Relaxed structures: Sc3Pd4Ag

In Sc3Pd4Ag, one Sc atom in 12 (8-fold site) was replaced by Mg, La or W. All runs used one cell of 32 atoms, in which the atoms and the lattice relaxed.

Mg substituting for Sc (8-fold site) in Sc3Pd4Ag (R-3m), 1 in 12, relaxed in r2SCAN:
{"group": "R-3m", "cell": {"a": 9.2, "c": 22.421}, "sites": [["Ag", "3b", 0, 0, 0.5], ["Ag", "9d", 0, 0.5, 0.5], ["Mg", "3a", 0, 0, 0], ["Pd", "6c", 0, 0, 0.1199], ["Pd", "6c", 0, 0, 0.3726], ["Pd", "18h", 0.0015, 0.5007, 0.1188], ["Pd", "18h", 0.0015, 0.5008, 0.3712], ["Sc", "6c", 0, 0, 0.2429], ["Sc", "9e", 0, 0.5, 0], ["Sc", "18h", 0.004, 0.502, 0.7568]]}

Mg substituting for Sc (8-fold site) in Sc3Pd4Ag (R-3m), 1 in 12, relaxed in PBEsol:
{"group": "R-3m", "cell": {"a": 9.124, "c": 22.234}, "sites": [["Ag", "3b", 0, 0, 0.5], ["Ag", "9d", 0, 0.5, 0.5], ["Mg", "3a", 0, 0, 0], ["Pd", "6c", 0, 0, 0.1201], ["Pd", "6c", 0, 0, 0.3728], ["Pd", "18h", 0.0014, 0.5007, 0.1188], ["Pd", "18h", 0.0019, 0.501, 0.3716], ["Sc", "6c", 0, 0, 0.2428], ["Sc", "9e", 0, 0.5, 0], ["Sc", "18h", 0.0038, 0.5019, 0.757]]}

Mg substituting for Sc (8-fold site) in Sc3Pd4Ag (R-3m), 1 in 12, relaxed in r2SCAN+SOC:
{"group": "R-3m", "cell": {"a": 9.198, "c": 22.42}, "sites": [["Ag", "3b", 0, 0, 0.5], ["Ag", "9d", 0, 0.5, 0.5], ["Mg", "3a", 0, 0, 0], ["Pd", "6c", 0, 0, 0.1199], ["Pd", "6c", 0, 0, 0.3727], ["Pd", "18h", 0.0015, 0.5007, 0.3713], ["Pd", "18h", 0.0015, 0.5007, 0.1188], ["Sc", "6c", 0, 0, 0.243], ["Sc", "9e", 0, 0.5, 0], ["Sc", "18h", 0.004, 0.502, 0.7568]]}

Mg substituting for Sc (8-fold site) in Sc3Pd4Ag (R-3m), 1 in 12, relaxed in HSE06:
{"group": "R-3m", "cell": {"a": 9.23, "c": 22.482}, "sites": [["Ag", "3b", 0, 0, 0.5], ["Ag", "9d", 0, 0.5, 0.5], ["Mg", "3a", 0, 0, 0], ["Pd", "6c", 0, 0, 0.1194], ["Pd", "6c", 0, 0, 0.3724], ["Pd", "18h", 0.0015, 0.5007, 0.1184], ["Pd", "18h", 0.0016, 0.5008, 0.3711], ["Sc", "6c", 0, 0, 0.2429], ["Sc", "9e", 0, 0.5, 0], ["Sc", "18h", 0.0038, 0.5019, 0.757]]}

La substituting for Sc (8-fold site) in Sc3Pd4Ag (R-3m), 1 in 12, relaxed in r2SCAN:
{"group": "R-3m", "cell": {"a": 9.313, "c": 22.578}, "sites": [["Ag", "3b", 0, 0, 0.5], ["Ag", "9d", 0, 0.5, 0.5], ["La", "3a", 0, 0, 0], ["Pd", "6c", 0, 0, 0.1225], ["Pd", "6c", 0, 0, 0.372], ["Pd", "18h", 0.0013, 0.5007, 0.8818], ["Pd", "18h", 0.0157, 0.5079, 0.3734], ["Sc", "6c", 0, 0, 0.2428], ["Sc", "9e", 0, 0.5, 0], ["Sc", "18h", 0.0078, 0.5039, 0.2401]]}

La substituting for Sc (8-fold site) in Sc3Pd4Ag (R-3m), 1 in 12, relaxed in PBEsol:
{"group": "R-3m", "cell": {"a": 9.226, "c": 22.388}, "sites": [["Ag", "3b", 0, 0, 0.5], ["Ag", "9d", 0, 0.5, 0.5], ["La", "3a", 0, 0, 0], ["Pd", "6c", 0, 0, 0.1222], ["Pd", "6c", 0, 0, 0.3722], ["Pd", "18h", 0.0013, 0.5006, 0.8818], ["Pd", "18h", 0.0145, 0.5073, 0.3734], ["Sc", "6c", 0, 0, 0.2427], ["Sc", "9e", 0, 0.5, 0], ["Sc", "18h", 0.0069, 0.5034, 0.2401]]}

La substituting for Sc (8-fold site) in Sc3Pd4Ag (R-3m), 1 in 12, relaxed in r2SCAN+SOC:
{"group": "R-3m", "cell": {"a": 9.311, "c": 22.58}, "sites": [["Ag", "3b", 0, 0, 0.5], ["Ag", "9d", 0, 0.5, 0.5], ["La", "3a", 0, 0, 0], ["Pd", "6c", 0, 0, 0.1225], ["Pd", "6c", 0, 0, 0.372], ["Pd", "18h", 0.0013, 0.5007, 0.8818], ["Pd", "18h", 0.0156, 0.5078, 0.3734], ["Sc", "6c", 0, 0, 0.2428], ["Sc", "9e", 0, 0.5, 0], ["Sc", "18h", 0.0078, 0.5039, 0.2401]]}

La substituting for Sc (8-fold site) in Sc3Pd4Ag (R-3m), 1 in 12, relaxed in HSE06:
{"group": "R-3m", "cell": {"a": 9.342, "c": 22.632}, "sites": [["Ag", "3b", 0, 0, 0.5], ["Ag", "9d", 0, 0.5, 0.5], ["La", "3a", 0, 0, 0], ["Pd", "6c", 0, 0, 0.1222], ["Pd", "6c", 0, 0, 0.3719], ["Pd", "18h", 0.0014, 0.5007, 0.882], ["Pd", "18h", 0.0152, 0.5076, 0.373], ["Sc", "6c", 0, 0, 0.243], ["Sc", "9e", 0, 0.5, 0], ["Sc", "18h", 0.0082, 0.5041, 0.2401]]}

W substituting for Sc (8-fold site) in Sc3Pd4Ag (R-3m), 1 in 12, relaxed in r2SCAN:
{"group": "R-3m", "cell": {"a": 9.21, "c": 22.433}, "sites": [["Ag", "3b", 0, 0, 0.5], ["Ag", "9d", 0, 0.5, 0.5], ["Pd", "6c", 0, 0, 0.1157], ["Pd", "6c", 0, 0, 0.3708], ["Pd", "18h", 0.0012, 0.5006, 0.8817], ["Pd", "18h", 0.0102, 0.5051, 0.6322], ["Sc", "6c", 0, 0, 0.2433], ["Sc", "9e", 0, 0.5, 0], ["Sc", "18h", 0.0017, 0.5008, 0.7577], ["W", "3a", 0, 0, 0]]}

W substituting for Sc (8-fold site) in Sc3Pd4Ag (R-3m), 1 in 12, relaxed in PBEsol:
{"group": "R-3m", "cell": {"a": 9.134, "c": 22.23}, "sites": [["Ag", "3b", 0, 0, 0.5], ["Ag", "9d", 0, 0.5, 0.5], ["Pd", "6c", 0, 0, 0.116], ["Pd", "6c", 0, 0, 0.371], ["Pd", "18h", 0.0012, 0.5006, 0.8817], ["Pd", "18h", 0.0096, 0.5048, 0.6316], ["Sc", "6c", 0, 0, 0.243], ["Sc", "9e", 0, 0.5, 0], ["Sc", "18h", 0.0014, 0.5007, 0.7579], ["W", "3a", 0, 0, 0]]}

W substituting for Sc (8-fold site) in Sc3Pd4Ag (R-3m), 1 in 12, relaxed in r2SCAN+SOC:
{"group": "R-3m", "cell": {"a": 9.207, "c": 22.434}, "sites": [["Ag", "3b", 0, 0, 0.5], ["Ag", "9d", 0, 0.5, 0.5], ["Pd", "6c", 0, 0, 0.1158], ["Pd", "6c", 0, 0, 0.3709], ["Pd", "18h", 0.0012, 0.5006, 0.8817], ["Pd", "18h", 0.01, 0.505, 0.6322], ["Sc", "6c", 0, 0, 0.2433], ["Sc", "9e", 0, 0.5, 0], ["Sc", "18h", 0.0017, 0.5009, 0.7577], ["W", "3a", 0, 0, 0]]}

W substituting for Sc (8-fold site) in Sc3Pd4Ag (R-3m), 1 in 12, relaxed in HSE06:
{"group": "R-3m", "cell": {"a": 9.235, "c": 22.493}, "sites": [["Ag", "3b", 0, 0, 0.5], ["Ag", "9d", 0, 0.5, 0.5], ["Pd", "6c", 0, 0, 0.1152], ["Pd", "6c", 0, 0, 0.3708], ["Pd", "18h", 0.0013, 0.5006, 0.882], ["Pd", "18h", 0.0105, 0.5053, 0.6328], ["Sc", "6c", 0, 0, 0.2435], ["Sc", "9e", 0, 0.5, 0], ["Sc", "18h", 0.0026, 0.5013, 0.7574], ["W", "3a", 0, 0, 0]]}
